Relaxed structures: Al2O3

In Al2O3, every Al atom was replaced by Sc, Y or Lu. Each began in the structure of Al2O3, and the atoms and the lattice relaxed within its symmetry.

Lu2O3 (Pbcn), relaxed in r2SCAN:
{"group": "Pbcn", "cell": {"a": 8.138, "b": 5.619, "c": 5.75}, "sites": [["Lu", "8d", 0.1147, 0.2472, 0.0287], ["O", "4c", 0, 0.0438, 0.75], ["O", "8d", 0.1499, 0.3909, 0.3974]]}

Lu2O3 (Pbcn), relaxed in PBEsol:
{"group": "Pbcn", "cell": {"a": 8.108, "b": 5.597, "c": 5.723}, "sites": [["Lu", "8d", 0.1149, 0.2473, 0.0285], ["O", "4c", 0, 0.0432, 0.75], ["O", "8d", 0.1496, 0.3906, 0.3976]]}
